Relaxed structures: VC

Films of VC with (11-20) faces were cut to different thicknesses. Each has the bulk's composition, and bare surfaces. The in-plane lattice was held at the bulk's, and all atoms relaxed.

The (11-20) surface of VC (P-6m2), 5.6 Å film, spin-polarized, relaxed in PBEsol (VASP):
8
Lattice="4.8595 0 0 0 2.6539 0 0 0 17.218" pbc="T T F"
V 2.578 1.327 6.623
C 3.907 0 6.789
C 1.618 0 7.853
V 4.856 1.327 7.931
V 2.426 1.327 9.287
C 4.048 0 9.365
C 1.477 0 10.429
V 0.148 1.327 10.595

The (11-20) surface of VC (P-6m2), 7.0 Å film, spin-polarized, relaxed in PBEsol (VASP):
10
Lattice="4.8595 0 0 0 2.6539 0 0 0 18.624" pbc="T T F"
V 2.584 1.327 6.635
C 3.923 0 6.736
C 1.614 0 7.867
V 4.837 1.327 7.915
C 4.044 0 9.312
V 2.437 1.327 9.312
V 4.837 1.327 10.709
C 1.614 0 10.757
C 3.923 0 11.888
V 2.584 1.327 11.989

The (11-20) surface of VC (P-6m2), 8.4 Å film, spin-polarized, relaxed in PBEsol (VASP):
12
Lattice="4.8595 0 0 0 2.6539 0 0 0 20.03" pbc="T T F"
V 2.585 1.327 6.633
C 3.922 0 6.745
C 1.61 0 7.86
V 4.839 1.327 7.925
C 4.05 0 9.33
V 2.432 1.327 9.299
C 1.62 0 10.7
V 0.002 1.327 10.731
V 2.41 1.327 12.105
C 4.04 0 12.17
C 1.492 0 13.285
V 0.155 1.327 13.397

The (11-20) surface of VC (P-6m2), 9.8 Å film, spin-polarized, relaxed in PBEsol (VASP):
14
Lattice="4.8595 0 0 0 2.6539 0 0 0 21.436" pbc="T T F"
V 2.579 1.327 6.64
C 3.916 0 6.756
C 1.614 0 7.869
V 4.842 1.327 7.92
C 4.052 0 9.325
V 2.437 1.327 9.309
C 1.619 0 10.718
V 4.858 1.327 10.718
C 4.052 0 12.111
V 2.437 1.327 12.127
V 4.842 1.327 13.516
C 1.614 0 13.567
C 3.916 0 14.68
V 2.579 1.327 14.796
